BaAu2AgGa (I-4m2)

The starting structure is a calculated one from the Alexandria database (agm005006788).

How was it computed?
Our DFT code relaxed the cell in r2SCAN, with our DFT code's soft PAW datasets, plane waves to 500 eV, Gaussian smearing of 0.1 eV. A copy was also relaxed with PBEsol (our DFT code) and the machine-learned potential PET-OMAD-S.

Computing times, on virtual CPUs of a shared AMD EPYC server
Method | k-points | One run
r2SCAN (our DFT code) | 9×9×9 | 82 s on 1 CPU
r2SCAN (VASP) | 9×9×9 | not given
PBEsol (our DFT code) | 9×9×9 | 46 s on 1 CPU
SCAN+rVV10 (VASP) | 9×9×9 | not given
r2SCAN+SOC (our DFT code) | 9×9×9 | 1.8 min on 2 CPUs
HSE06 (our DFT code) | 9×9×9 | 95 s on 12 CPUs
PET-OMAD-S | n/a | under 1 s on 1 CPU
One run is the wall time to compute the 5-atom cell from scratch, at fixed geometry with those k-points, plus any analysis of its bands, orbitals and charges, which differs between methods.

The density of states is a broadened average over interpolated bands, and can be 20% or more from the value at the Fermi level itself.

Where are the atoms?
{"space_group": "I-4m2 (No. 119)", "abc_angstrom": [4.509, 4.509, 11.75], "angles": [90, 90, 90], "sites": [["Ga", "2d", 0.5, 0, 0.25], ["Ag", "2c", 0, 0.5, 0.25], ["Ba", "2a", 0, 0, 0], ["Au", "4e", 0, 0, 0.3808]]}

What is known of its stability?
At 0 K, PBEsol finds no imaginary vibration at the zone centre, though PET-OMAD-S finds a vibration that is very soft or unstable.

What does the calculation predict?
Property | Method and value
Formation energy (eV/atom) | r2SCAN gives −0.491, PBEsol gives −0.438, PET-OMAD-S gives −0.415
Volume per atom (Å³) | r2SCAN gives 23.89, PBEsol gives 23.06, PET-OMAD-S gives 23.04
Bulk modulus (GPa) | PBEsol gives 71, PET-OMAD-S gives 67
Density of states at E_F (states/eV per atom) | r2SCAN gives 0.39, PBEsol gives 0.39
Shear modulus (GPa) | PBEsol gives 12, PET-OMAD-S gives 12
Debye temperature from elasticity (K) | PBEsol gives 130, PET-OMAD-S gives 131
Highest phonon at Γ (cm⁻¹) | PBEsol gives 144, PET-OMAD-S gives 145

It has no band gap in r2SCAN. It has none in HSE06 either.